Relaxed structures: InGaAlN3

One point defect at a time was put into strained InGaAlN3: Ga vacancy; In-on-Ga antisite. The perfect cell has 24 atoms. Its lattice was held, and the atoms relaxed.

InGaAlN3 (P3m1), under -1.5% of biaxial strain in the (0001) plane (on the ordered crystal's own axes), relaxed in PBE (VASP):
{"group": "P3m1", "cell": {"a": 3.242, "c": 8.216}, "sites": [["Al", "1a", 0, 0, 0.993], ["Ga", "1b", "1/3", "2/3", 0.6809], ["In", "1c", "2/3", "1/3", 0.3349], ["N", "1a", 0, 0, 0.2201], ["N", "1b", "1/3", "2/3", 0.921], ["N", "1c", "2/3", "1/3", 0.6002]]}

A neutral Ga vacancy in InGaAlN3 (P3m1), under -1.5% of biaxial strain in the (0001) plane (on the ordered crystal's own axes), 24-atom cell, spin-polarized, relaxed in PBE (VASP):
{"group": "P3m1", "cell": {"a": 6.485, "c": 8.216}, "sites": [["Al", "1a", 0, 0, 0.9878], ["Al", "3d", 0.0021, 0.501, 0.99], ["Ga", "3d", 0.3361, 0.168, 0.6835], ["In", "1c", "2/3", "1/3", 0.3402], ["In", "3d", 0.1662, 0.3324, 0.3351], ["N", "1a", 0, 0, 0.2145], ["N", "1b", "1/3", "2/3", 0.9449], ["N", "1c", "2/3", "1/3", 0.6023], ["N", "3d", 0.1496, 0.2991, 0.5922], ["N", "3d", 0.3346, 0.1673, 0.9213], ["N", "3d", 0.5013, 0.0026, 0.2211]]}

A neutral In-on-Ga antisite in InGaAlN3 (P3m1), under -1.5% of biaxial strain in the (0001) plane (on the ordered crystal's own axes), 24-atom cell, relaxed in PBE (VASP):
{"group": "P3m1", "cell": {"a": 6.485, "c": 8.216}, "sites": [["Al", "1a", 0, 0, 0.9892], ["Al", "3d", 0.5015, 0.0029, 0.9972], ["Ga", "3d", 0.332, 0.166, 0.6801], ["In", "1b", "1/3", "2/3", 0.6817], ["In", "1c", "2/3", "1/3", 0.3418], ["In", "3d", 0.1651, 0.3301, 0.3302], ["N", "1a", 0, 0, 0.2134], ["N", "1b", "1/3", "2/3", 0.941], ["N", "1c", "2/3", "1/3", 0.6038], ["N", "3d", 0.1564, 0.3129, 0.592], ["N", "3d", 0.334, 0.167, 0.9202], ["N", "3d", 0.5023, 0.0046, 0.2232]]}
